Relaxed structures: KScZr2O6

Hydrostatic pressure was applied to KScZr2O6. The atoms and the lattice relaxed at each pressure.

KScZr2O6 (Amm2), at 4 GPa, relaxed in PBEsol:
{"group": "Amm2", "cell": {"a": 8.15, "b": 5.64, "c": 5.889}, "sites": [["K", "2b", 0.5, 0, 0.9889], ["O", "2a", 0, 0, 0.5395], ["O", "2b", 0.5, 0, 0.5081], ["O", "8f", 0.211, 0.2255, 0.7891], ["Sc", "2a", 0, 0, 0.8695], ["Zr", "4c", 0.2508, 0, 0.4977]]}

KScZr2O6 (Amm2), at 8 GPa, relaxed in PBEsol:
{"group": "Amm2", "cell": {"a": 8.107, "b": 5.602, "c": 5.811}, "sites": [["K", "2b", 0.5, 0, 0.9911], ["O", "2a", 0, 0, 0.538], ["O", "2b", 0.5, 0, 0.5077], ["O", "8f", 0.2107, 0.225, 0.7881], ["Sc", "2a", 0, 0, 0.8737], ["Zr", "4c", 0.2511, 0, 0.4975]]}

KScZr2O6 (Amm2), at 16 GPa, relaxed in PBEsol:
{"group": "Amm2", "cell": {"a": 8.026, "b": 5.541, "c": 5.676}, "sites": [["K", "2b", 0.5, 0, 0.9934], ["O", "2a", 0, 0, 0.5354], ["O", "2b", 0.5, 0, 0.5081], ["O", "8f", 0.2099, 0.2238, 0.7868], ["Sc", "2a", 0, 0, 0.8816], ["Zr", "4c", 0.2516, 0, 0.4961]]}
